Relaxed structures: LaYSbO2

One point defect at a time was put into LaYSbO2: La-on-Y antisite; Sb vacancy; B interstitial. The perfect cell has 25 atoms. Its lattice was held, and the atoms relaxed.

A neutral La-on-Y antisite in LaYSbO2 (I4mm), 25-atom cell, relaxed in r2SCAN:
{"group": "I4", "cell": {"a": 8.813, "c": 13.707}, "sites": [["La", "2a", 0, 0, 0.115], ["La", "2a", 0, 0, 0.8006], ["La", "8c", 0.0998, 0.3001, 0.2991], ["O", "4b", 0, 0.5, 0.2055], ["O", "8c", 0.0992, 0.8013, 0.7072], ["O", "8c", 0.1019, 0.7961, 0.2064], ["Sb", "2a", 0, 0, 0.4679], ["Sb", "8c", 0.1081, 0.3116, 0.9663], ["Y", "8c", 0.0978, 0.2991, 0.6287]]}

A neutral La-on-Y antisite in LaYSbO2 (I4mm), 25-atom cell, relaxed in PBEsol:
{"group": "I4", "cell": {"a": 8.727, "c": 13.523}, "sites": [["La", "2a", 0, 0, 0.1145], ["La", "2a", 0, 0, 0.801], ["La", "8c", 0.1, 0.3, 0.2999], ["O", "4b", 0, 0.5, 0.2057], ["O", "8c", 0.0994, 0.8012, 0.7071], ["O", "8c", 0.1016, 0.7965, 0.2065], ["Sb", "2a", 0, 0, 0.468], ["Sb", "8c", 0.1058, 0.3114, 0.9663], ["Y", "8c", 0.0979, 0.2992, 0.6278]]}

A neutral Sb vacancy in LaYSbO2 (I4mm), 25-atom cell, relaxed in r2SCAN:
{"group": "I4", "cell": {"a": 8.813, "c": 13.707}, "sites": [["La", "2a", 0, 0, 0.3991], ["La", "8c", 0.1051, 0.305, 0.8997], ["O", "4b", 0, 0.5, 0.3063], ["O", "8c", 0.0972, 0.8014, 0.8092], ["O", "8c", 0.0978, 0.8014, 0.3015], ["Sb", "8c", 0.1168, 0.3118, 0.5675], ["Y", "2a", 0, 0, 0.727], ["Y", "8c", 0.1045, 0.3061, 0.2268]]}

A neutral Sb vacancy in LaYSbO2 (I4mm), 25-atom cell, relaxed in PBEsol:
{"group": "I4", "cell": {"a": 8.727, "c": 13.523}, "sites": [["La", "2a", 0, 0, 0.3988], ["La", "8c", 0.1055, 0.3051, 0.9006], ["O", "4b", 0, 0.5, 0.3067], ["O", "8c", 0.0972, 0.8012, 0.8099], ["O", "8c", 0.098, 0.801, 0.3008], ["Sb", "8c", 0.1108, 0.31, 0.5677], ["Y", "2a", 0, 0, 0.7264], ["Y", "8c", 0.1049, 0.3066, 0.2259]]}

A neutral B interstitial in LaYSbO2 (I4mm), 25-atom cell, relaxed in r2SCAN:
26
Lattice="7.8824 -3.9412 0 3.9412 7.8824 0 -5.9118 -1.9706 6.8533" pbc="T T T"
La 4.058 7.788 0
La 3.975 -0.024 0.079
La 7.867 0.023 0.077
La 3.753 3.783 0.411
Sb 2.106 6.196 2.209
Sb 2.108 -2.502 2.295
Sb 1.92 1.688 2.293
Sb 5.976 2.255 2.34
Sb 5.966 -1.394 2.516
Y 0.548 4.37 4.003
Y -0.073 -0.123 4.423
Y 3.797 -0.008 4.454
Y 4.094 3.884 4.506
Y 3.978 -3.879 4.563
B -1.296 2.744 4.678
O -0.256 2.071 5.261
O -1.919 3.721 5.413
O -3.845 -1.997 5.515
O 1.853 0.031 5.549
O 2.064 3.92 5.51
O 0.023 -2.011 5.6
O 4.018 1.886 5.599
O 2.02 -3.982 5.705
O 3.91 -1.929 5.681
O -1.944 0.013 5.695
La 1.97 1.967 6.788

A neutral B interstitial in LaYSbO2 (I4mm), 25-atom cell, relaxed in PBEsol:
26
Lattice="7.8058 -3.9029 0 3.9029 7.8058 0 -5.8544 -1.9515 6.7615" pbc="T T T"
La 4.014 7.718 0.002
La 3.935 -0.021 0.092
La 7.797 0.023 0.082
La 3.735 3.757 0.397
Sb 2.067 6.139 2.177
Sb 2.071 -2.407 2.275
Sb 1.899 1.7 2.269
Sb 5.906 2.174 2.317
Sb 5.928 -1.443 2.453
Y 0.512 4.325 3.959
Y -0.062 -0.134 4.356
Y 3.766 -0.008 4.382
Y 4.04 3.848 4.435
Y 3.946 -3.835 4.487
B -1.278 2.692 4.599
O -0.235 2.032 5.214
O -1.884 3.704 5.32
O -3.81 -1.963 5.452
O 0.02 -1.995 5.53
O 1.844 0.025 5.479
O 3.97 1.872 5.527
O 2.033 3.886 5.45
O 2.002 -3.937 5.619
O 3.888 -1.903 5.606
O -1.92 0.015 5.622
La 1.937 1.951 6.705
